Relaxed structures: K2LaNb5O15

Biaxial strain was applied to K2LaNb5O15 in the (001) plane. Positive strain is tensile. Indices refer to the conventional cell of the ordered crystal (P4/mbm). The atoms and the rest of the lattice relaxed, so that the only stress is the imposed one.

K2LaNb5O15 (P4/mbm), relaxed in r2SCAN (our DFT code):
{"group": "P4/mbm", "cell": {"a": 12.625, "c": 3.919}, "sites": [["K", "4h", 0.171, 0.329, 0.5], ["La", "2b", 0, 0, 0.5], ["Nb", "2d", 0, 0.5, 0], ["Nb", "8i", 0.0762, 0.7854, 0], ["O", "2c", 0, 0.5, 0.5], ["O", "4g", 0.216, 0.716, 0], ["O", "8i", 0.0016, 0.3429, 0], ["O", "8i", 0.0606, 0.1336, 0], ["O", "8j", 0.0791, 0.8065, 0.5]]}

K2LaNb5O15 (P4/mbm), relaxed in PBEsol (our DFT code):
{"group": "P4/mbm", "cell": {"a": 12.589, "c": 3.908}, "sites": [["K", "4h", 0.1706, 0.3294, 0.5], ["La", "2b", 0, 0, 0.5], ["Nb", "2d", 0, 0.5, 0], ["Nb", "8i", 0.0766, 0.7862, 0], ["O", "2c", 0, 0.5, 0.5], ["O", "4g", 0.2165, 0.7165, 0], ["O", "8i", 0.0012, 0.3427, 0], ["O", "8i", 0.0601, 0.1333, 0], ["O", "8j", 0.0797, 0.808, 0.5]]}

K2LaNb5O15 (P4/mbm), relaxed in BEEF-vdW (VASP):
{"group": "P4/mbm", "cell": {"a": 12.75, "c": 3.949}, "sites": [["K", "4h", 0.1725, 0.3275, 0.5], ["La", "2b", 0, 0, 0.5], ["Nb", "2d", 0, 0.5, 0], ["Nb", "8i", 0.0753, 0.7851, 0], ["O", "2c", 0, 0.5, 0.5], ["O", "4g", 0.2145, 0.7145, 0], ["O", "8i", 0.0008, 0.3432, 0], ["O", "8i", 0.0606, 0.1341, 0], ["O", "8j", 0.0787, 0.8061, 0.5]]}

K2LaNb5O15 (P4/mbm), -1.2% biaxial strain in the (001) plane, relaxed in r2SCAN (our DFT code):
{"group": "P4/mbm", "cell": {"a": 12.473, "c": 3.939}, "sites": [["K", "4h", 0.1694, 0.3306, 0.5], ["La", "2b", 0, 0, 0.5], ["Nb", "2d", 0, 0.5, 0], ["Nb", "8i", 0.0776, 0.7859, 0], ["O", "2c", 0, 0.5, 0.5], ["O", "4g", 0.2194, 0.7194, 0], ["O", "8i", 0.003, 0.3422, 0], ["O", "8i", 0.0609, 0.1332, 0], ["O", "8j", 0.0788, 0.8053, 0.5]]}

K2LaNb5O15 (P4/mbm), -1.2% biaxial strain in the (001) plane, relaxed in PBEsol (our DFT code):
{"group": "P4/mbm", "cell": {"a": 12.438, "c": 3.927}, "sites": [["K", "4h", 0.169, 0.331, 0.5], ["La", "2b", 0, 0, 0.5], ["Nb", "2d", 0, 0.5, 0], ["Nb", "8i", 0.078, 0.7866, 0], ["O", "2c", 0, 0.5, 0.5], ["O", "4g", 0.2201, 0.7201, 0], ["O", "8i", 0.0027, 0.3419, 0], ["O", "8i", 0.0603, 0.1328, 0], ["O", "8j", 0.0795, 0.8066, 0.5]]}

K2LaNb5O15 (P4/mbm), -1.2% biaxial strain in the (001) plane, relaxed in BEEF-vdW (VASP):
{"group": "P4/mbm", "cell": {"a": 12.599, "c": 3.97}, "sites": [["K", "4h", 0.1708, 0.3292, 0.5], ["La", "2b", 0, 0, 0.5], ["Nb", "2d", 0, 0.5, 0], ["Nb", "8i", 0.0767, 0.7858, 0], ["O", "2c", 0, 0.5, 0.5], ["O", "4g", 0.2174, 0.7174, 0], ["O", "8i", 0.002, 0.3425, 0], ["O", "8i", 0.0612, 0.1335, 0], ["O", "8j", 0.0781, 0.8051, 0.5]]}

K2LaNb5O15 (P4/mbm), -2.4% biaxial strain in the (001) plane, relaxed in r2SCAN (our DFT code):
{"group": "P4/mbm", "cell": {"a": 12.322, "c": 3.957}, "sites": [["K", "4h", 0.168, 0.332, 0.5], ["La", "2b", 0, 0, 0.5], ["Nb", "2d", 0, 0.5, 0], ["Nb", "8i", 0.0792, 0.7862, 0], ["O", "2c", 0, 0.5, 0.5], ["O", "4g", 0.2235, 0.7235, 0], ["O", "8i", 0.0045, 0.3414, 0], ["O", "8i", 0.0606, 0.1328, 0], ["O", "8j", 0.0795, 0.804, 0.5]]}

K2LaNb5O15 (P4/mbm), -2.4% biaxial strain in the (001) plane, relaxed in PBEsol (our DFT code):
{"group": "P4/mbm", "cell": {"a": 12.287, "c": 3.944}, "sites": [["K", "4h", 0.1675, 0.3325, 0.5], ["La", "2b", 0, 0, 0.5], ["Nb", "2d", 0, 0.5, 0], ["Nb", "8i", 0.0797, 0.7868, 0], ["O", "2c", 0, 0.5, 0.5], ["O", "4g", 0.2245, 0.7245, 0], ["O", "8i", 0.0043, 0.3412, 0], ["O", "8i", 0.06, 0.1325, 0], ["O", "8j", 0.0801, 0.8052, 0.5]]}

K2LaNb5O15 (P4/mbm), -2.4% biaxial strain in the (001) plane, relaxed in BEEF-vdW (VASP):
{"group": "P4/mbm", "cell": {"a": 12.446, "c": 3.989}, "sites": [["K", "4h", 0.1694, 0.3306, 0.5], ["La", "2b", 0, 0, 0.5], ["Nb", "2d", 0, 0.5, 0], ["Nb", "8i", 0.0782, 0.7862, 0], ["O", "2c", 0, 0.5, 0.5], ["O", "4g", 0.2209, 0.7209, 0], ["O", "8i", 0.0034, 0.3419, 0], ["O", "8i", 0.0611, 0.1331, 0], ["O", "8j", 0.0785, 0.804, 0.5]]}

K2LaNb5O15 (P4/mbm), -3.6% biaxial strain in the (001) plane, relaxed in r2SCAN (our DFT code):
{"group": "P4/mbm", "cell": {"a": 12.17, "c": 3.975}, "sites": [["K", "4h", 0.1667, 0.3333, 0.5], ["La", "2b", 0, 0, 0.5], ["Nb", "2d", 0, 0.5, 0], ["Nb", "8i", 0.0811, 0.7864, 0], ["O", "2c", 0, 0.5, 0.5], ["O", "4g", 0.2282, 0.7282, 0], ["O", "8i", 0.0059, 0.3406, 0], ["O", "8i", 0.0599, 0.1325, 0], ["O", "8j", 0.0808, 0.8026, 0.5]]}

K2LaNb5O15 (P4/mbm), -3.6% biaxial strain in the (001) plane, relaxed in PBEsol (our DFT code):
{"group": "P4/mbm", "cell": {"a": 12.136, "c": 3.961}, "sites": [["K", "4h", 0.1661, 0.3339, 0.5], ["La", "2b", 0, 0, 0.5], ["Nb", "2d", 0, 0.5, 0], ["Nb", "8i", 0.0817, 0.7869, 0], ["O", "2c", 0, 0.5, 0.5], ["O", "4g", 0.2294, 0.7294, 0], ["O", "8i", 0.0058, 0.3403, 0], ["O", "8i", 0.0592, 0.1322, 0], ["O", "8j", 0.0815, 0.8037, 0.5]]}

K2LaNb5O15 (P4/mbm), -3.6% biaxial strain in the (001) plane, relaxed in BEEF-vdW (VASP):
{"group": "P4/mbm", "cell": {"a": 12.293, "c": 4.008}, "sites": [["K", "4h", 0.168, 0.332, 0.5], ["La", "2b", 0, 0, 0.5], ["Nb", "2d", 0, 0.5, 0], ["Nb", "8i", 0.0798, 0.7864, 0], ["O", "2c", 0, 0.5, 0.5], ["O", "4g", 0.2252, 0.7252, 0], ["O", "8i", 0.0048, 0.3411, 0], ["O", "8i", 0.0606, 0.1328, 0], ["O", "8j", 0.0795, 0.8028, 0.5]]}

K2LaNb5O15 (P4/mbm), -3.6% biaxial strain in the (001) plane, other dimensions held, relaxed in r2SCAN (our DFT code):
{"group": "P4/mbm", "cell": {"a": 12.17, "c": 3.919}, "sites": [["K", "4h", 0.167, 0.333, 0.5], ["La", "2b", 0, 0, 0.5], ["Nb", "2d", 0, 0.5, 0], ["Nb", "8i", 0.0811, 0.786, 0], ["O", "2c", 0, 0.5, 0.5], ["O", "4g", 0.2282, 0.7282, 0], ["O", "8i", 0.0062, 0.3406, 0], ["O", "8i", 0.0597, 0.1327, 0], ["O", "8j", 0.0818, 0.8031, 0.5]]}

K2LaNb5O15 (P4/mbm), -3.6% biaxial strain in the (001) plane, other dimensions held, relaxed in PBEsol (our DFT code):
{"group": "P4/mbm", "cell": {"a": 12.136, "c": 3.908}, "sites": [["K", "4h", 0.1665, 0.3335, 0.5], ["La", "2b", 0, 0, 0.5], ["Nb", "2d", 0, 0.5, 0], ["Nb", "8i", 0.0817, 0.7865, 0], ["O", "2c", 0, 0.5, 0.5], ["O", "4g", 0.2295, 0.7295, 0], ["O", "8i", 0.0062, 0.3403, 0], ["O", "8i", 0.059, 0.1324, 0], ["O", "8j", 0.0827, 0.8043, 0.5]]}

K2LaNb5O15 (P4/mbm), -3.6% biaxial strain in the (001) plane, other dimensions held, relaxed in BEEF-vdW (VASP):
{"group": "P4/mbm", "cell": {"a": 12.293, "c": 3.949}, "sites": [["K", "4h", 0.1682, 0.3318, 0.5], ["La", "2b", 0, 0, 0.5], ["Nb", "2d", 0, 0.5, 0], ["Nb", "8i", 0.0798, 0.786, 0], ["O", "2c", 0, 0.5, 0.5], ["O", "4g", 0.2253, 0.7253, 0], ["O", "8i", 0.0052, 0.3411, 0], ["O", "8i", 0.0604, 0.133, 0], ["O", "8j", 0.0805, 0.8031, 0.5]]}
